Tb2FeGe3 (Pnma)

The starting structure is that of Y2AlGe3 (Pnma), with Y replaced by Tb, and Al replaced by Fe.

Method
VASP relaxed the atoms and the lattice in PBE, with PBE PAW potentials (Fe_pv, Ge_d, Tb_3), a 520 eV cutoff, Gaussian smearing of 0.1 eV and 4×6×2 k-points along the computed cell's own vectors. The spins are collinear and spin–orbit coupling is left out, so no moment has an orbital part. An atom's moment is the part within a sphere round it, so the atoms' moments needn't add up to the cell's. In a test, such moments on V to Ni lay typically 0.2 to 0.4 μB from measured ordered moments. In a test, a search of spin orders like the one below ended with antiparallel spins for three in four known antiferromagnets, and with parallel ones for seven in eight ferromagnets.

Computing times, on virtual CPUs of a shared Intel Xeon server
Method | k-points | Work | Runs | Total CPU time
PBE (VASP) | 4×6×2 | 1 cell of 24 atoms, relaxed | 6 | 19 h
A total includes any relaxation, mostly from another method's geometry, and further runs for band edges, spin states, other properties or references, whose cells and meshes can differ.

The 4f electrons of Tb are frozen in the core, as in Tb³⁺, so no computed moment includes theirs. By Hund's rules the free ion has 9 μB, from spin and orbit together, and a crystal's field can lower that. The PBE formation energy is against the pure elements, each relaxed by the same method, and has no fitted corrections. In a test on known compounds, such values lay typically 0.05 eV per atom from measured enthalpies, and over 0.18 in one case of ten. It doesn't show whether the crystal is stable against other compounds.

Results
Property | Method and value
Net spin moment of the 24-atom cell, without the 4f electrons of Tb | PBE gives 0.00 μB
Formation energy | PBE gives −0.631 eV/atom
Volume | PBE gives 19.60 Å³ per atom

In PBE the state given has antiparallel spins that cancel, and no gap or one of under 0.1 eV. Its spins started with sizes of 3 μB on Fe. The crystal was first relaxed from a start with parallel spins, and two other patterns of signs were then tried at that geometry. The lower lay 12 meV per atom of Fe below the first state, so it was relaxed in its turn and is the one given. The first had parallel spins, with a net moment of 6.47 μB for this cell. An order that wasn't tried may lie lower. The relaxation kept the symmetry of the atoms and their starting spins. Any distortions of under 0.02 Å were then averaged out.

Structure
The crystal is orthorhombic (Pnma). Its 24-atom cell in extended XYZ format, in Å:
24
Lattice="6.215 0 0 0 4.3717 0 0 0 17.3111" pbc="T T T"
Fe 5.477 1.093 10.101
Fe 0.739 3.279 7.21
Fe 2.369 1.093 15.866
Fe 3.846 3.279 1.445
Ge 3.588 1.093 11.603
Ge 2.627 3.279 5.708
Ge 0.481 1.093 14.364
Ge 5.734 3.279 2.947
Ge 2.069 3.279 3.053
Ge 4.146 1.093 14.258
Ge 5.176 3.279 5.603
Ge 1.039 1.093 11.709
Ge 2.139 3.279 16.814
Ge 4.076 1.093 0.497
Ge 5.246 3.279 9.152
Ge 0.969 1.093 8.159
Tb 0.794 1.093 5.021
Tb 5.421 3.279 12.29
Tb 3.901 1.093 3.634
Tb 2.314 3.279 13.677
Tb 4.045 1.093 7.36
Tb 2.17 3.279 9.951
Tb 0.937 1.093 1.296
Tb 5.278 3.279 16.015

Spin moments in μB, without the 4f electrons of Tb, in the same order of atoms:
PBE: 1.48 1.48 −1.48 −1.48 −0.01 −0.01 0.01 0.01 0.01 0.01 −0.01 −0.01 0.02 0.02 −0.02 −0.02 −0.02 −0.02 0.02 0.02 −0.02 −0.02 0.02 0.02